DyMnSi3 (Cmmm)

The starting structure is that of YNiSi3 (Cmmm), with Y replaced by Dy, and Ni replaced by Mn.

Method
VASP relaxed the atoms and the lattice in PBE, with PBE PAW potentials (Si, Mn_pv, Dy_3), a 520 eV cutoff, Gaussian smearing of 0.1 eV and 7×7×1 k-points along the computed cell's own vectors. The spins are collinear and spin–orbit coupling is left out, so no moment has an orbital part. An atom's moment is the part within a sphere round it, so the atoms' moments needn't add up to the cell's. In a test, such moments on V to Ni lay typically 0.2 to 0.4 μB from measured ordered moments. In a test, a search of spin orders like the one below ended with antiparallel spins for three in four known antiferromagnets, and with parallel ones for seven in eight ferromagnets.

Computing times, on virtual CPUs of a shared Intel Xeon server
Method | k-points | Work | Runs | Total CPU time
PBE (VASP) | 7×7×1 | 1 cell of 20 atoms, relaxed | 12 | 4.5 h
A total includes any relaxation, mostly from another method's geometry, and further runs for band edges, spin states, other properties or references, whose cells and meshes can differ.

The 4f electrons of Dy are frozen in the core, as in Dy³⁺, so no computed moment includes theirs. By Hund's rules the free ion has 10 μB, from spin and orbit together, and a crystal's field can lower that. The PBE formation energy is against the pure elements, each relaxed by the same method, and has no fitted corrections. In a test on known compounds, such values lay typically 0.05 eV per atom from measured enthalpies, and over 0.18 in one case of ten. It doesn't show whether the crystal is stable against other compounds.

Structure
The crystal is orthorhombic (Cmmm). Its 20-atom cell in fractional coordinates:
a, b, c = 3.925, 3.969, 21.904 Å; α, β, γ = 90°, 90°, 90°
Si 0.5 0 0.0543
Si 0 0 0.4457
Si 0.5 0 0.2826
Si 0 0 0.2174
Si 0 0.5 0.0547
Si 0.5 0.5 0.4453
Si 0 0 0.5543
Si 0.5 0 0.9457
Si 0 0 0.7826
Si 0.5 0 0.7174
Si 0.5 0.5 0.5547
Si 0 0.5 0.9453
Mn 0.5 0 0.3894
Mn 0 0 0.1106
Mn 0 0 0.8894
Mn 0.5 0 0.6106
Dy 0.5 0.5 0.1695
Dy 0 0.5 0.3305
Dy 0 0.5 0.6695
Dy 0.5 0.5 0.8305

Spin moments in μB, without the 4f electrons of Dy, in the same order of atoms:
PBE: 0.02 −0.02 −0.02 0.02 0.02 −0.02 −0.02 0.02 0.02 −0.02 −0.02 0.02 1.84 −1.84 −1.84 1.84 −0.06 0.06 0.06 −0.06

Results
Property | Method and value
Net spin moment of the 20-atom cell, without the 4f electrons of Dy | PBE gives 0.00 μB
Formation energy | PBE gives −0.430 eV/atom
Volume | PBE gives 17.06 Å³ per atom

In PBE the state given has antiparallel spins that cancel, and no gap or one of under 0.1 eV. Its spins started with sizes of 4 μB on Mn. The cell was doubled to hold this order. The crystal was first relaxed from a start with parallel spins, and two other patterns of signs were then tried at that geometry. The lower lay 10 meV per atom of Mn below the first state, so it was relaxed in its turn and is the one given. The first had parallel spins, with a net moment of 8.14 μB for this cell. An order that wasn't tried may lie lower. The relaxation kept the symmetry of the atoms and their starting spins. Any distortions of under 0.02 Å were then averaged out.